Magnetic moments of Rb3Mn2O2F7 (C2/c)

The starting structure is that of Cs3V2O2F7 (C2/c), with V replaced by Mn, and Cs replaced by Rb.

Method
VASP relaxed the atoms and the lattice in PBE+U, with PBE PAW potentials (O, F, Mn_pv, Rb_sv), a 520 eV cutoff, Gaussian smearing of 0.05 eV, U = 3.9 eV on Mn d and 4×4×2 k-points along the computed cell's own vectors. r2SCAN was run once at that geometry, with no U, from the same starting spins. The spins are collinear and spin–orbit coupling is left out, so no moment has an orbital part. An atom's moment is the part within a sphere round it, so the atoms' moments needn't add up to the cell's. In a test, such moments on V to Ni lay typically 0.2 to 0.4 μB from measured ordered moments. In a test, a search of spin orders like the one below ended with antiparallel spins for three in four known antiferromagnets, and with parallel ones for seven in eight ferromagnets.

Computing times, on virtual CPUs of a shared server
Method | k-points | Work | Runs | Total CPU time
PBE+U (VASP) | 4×4×2 | 1 cell of 28 atoms, relaxed | 4 | 5.8 h
r2SCAN (VASP) | 4×4×2 | 1 cell of 28 atoms, fixed geometry | 1 | 3.9 h
A total includes any relaxation, mostly from another method's geometry, and further runs for band edges, spin states, other properties or references, whose cells and meshes can differ.

The PBE+U formation energy is against the pure elements, each relaxed by the same method but with no U on Mn. It includes the fitted corrections of Wang et al. (2021) that the Materials Project uses: −0.687 eV for each O, −0.462 eV for each F and −1.668 eV for each Mn. In a test on known compounds, such values lay typically 0.05 eV per atom from measured enthalpies, and over 0.18 in one case of ten. It doesn't show whether the crystal is stable against other compounds.

Structure
The crystal is monoclinic, C2/c (No. 15), with a = 6.120 Å, b = 10.465 Å, c = 15.061 Å, β = 91.8°. These and the sites are of the conventional cell, and the computed one has 28 atoms.

Element | Site | Position | Spin moment in PBE+U (μB) | Spin moment in r2SCAN (μB)
O | 8f | 0.2336, 0.0810, 0.4005 | 0.08 | 0.23
F | 8f | 0.2923, 0.4336, 0.2459 | 0.00 | 0.01
F | 4e | 0, 0.1436, 1/4 | 0.00 | 0.01
F | 8f | 0.2097, 0.0788, 0.0982 | 0.00 | 0.02
F | 8f | 0.4898, 0.3542, 0.0969 | −0.01 | 0.02
Mn | 8f | 0.0240, 0.0078, 0.3458 | 2.82 | 2.58
Rb | 4e | 0, 0.6687, 1/4 | 0.00 | 0.00
Rb | 8f | 0.0109, 0.3376, 0.4383 | 0.00 | 0.00

Results
Net spin moment of the 28-atom cell: PBE+U gives 12.00 μB, r2SCAN gives 12.00 μB
Formation energy: PBE+U gives −2.543 eV/atom
Volume: PBE+U gives 17.22 Å³ per atom

In PBE+U the state given has parallel spins, and a gap at the computed k-points. Its spins started with sizes of 5 μB on Mn. The crystal was first relaxed from a start with parallel spins, and two other patterns of signs were then tried at that geometry. The first state is the one given. The nearest other had antiparallel spins that cancel, and lay within 1 meV per atom of Mn of it, above or below. So small a difference leaves the true order open. The relaxation kept the symmetry of the atoms and their starting spins. Any distortions of under 0.02 Å were then averaged out.